Computed properties of CdGe2ZnO4 (Cmmm)

This crystal was modelled from Cd3ZnO4 (Cmmm) by replacing 66.7% of the Cd by Mg in an ordered pattern, then replacing Mg by Ge.

Method
Structure relaxed by r2SCAN in the program VASP. Relaxed separately: PBEsol (GPAW) and the machine-learned potential SevenNet-0.

Computing times, on virtual CPUs of a shared Intel Xeon server
Method | k-points | One run
r2SCAN (VASP) | 8×8×13 | not given
PBEsol (GPAW) | 8×8×13 | 2.6 min on 6 CPUs
SevenNet-0 | n/a | under 1 s on 1 CPU
One run is the wall time to compute the 8-atom cell from scratch, at fixed geometry with those k-points, plus any analysis of its bands, orbitals and charges, which differs between methods.

A machine-learned potential finds that this structure, once disturbed, distorts and gains at least 258 meV per atom. The density of states is a broadened average over interpolated bands, and can be 20% or more from the value at the Fermi level itself.

Structure
The crystal is orthorhombic (Cmmm). Its primitive cell in POSCAR format:
CdGe2ZnO4
1.0
3.2721 -4.6041 0
3.2721 4.6041 0
0 0 3.2582
O Zn Cd Ge
4 1 1 2
Direct
0.2658 0.2658 0.5
0.7342 0.7342 0.5
0.7365 0.2635 0
0.2635 0.7365 0
0.5 0.5 0
0 0 0
0 0.5 0.5
0.5 0 0.5

Properties
Property | r2SCAN | PBEsol | SevenNet-0
Formation energy (eV/atom) | −0.932 | −0.928 | −0.858
Volume per atom (Å³) | 12.27 | 12.01 | 12.94
Density of states at E_F (states/eV per atom) | 0.05 | 0.07 | n/a

It has no band gap in r2SCAN. Local-orbital LDA in the program SIESTA disagrees on the formation energy, giving −1.319 eV/atom.

Stability
At 0 K, SevenNet-0 finds it unstable, with imaginary vibration at the zone centre (down to 398i cm⁻¹).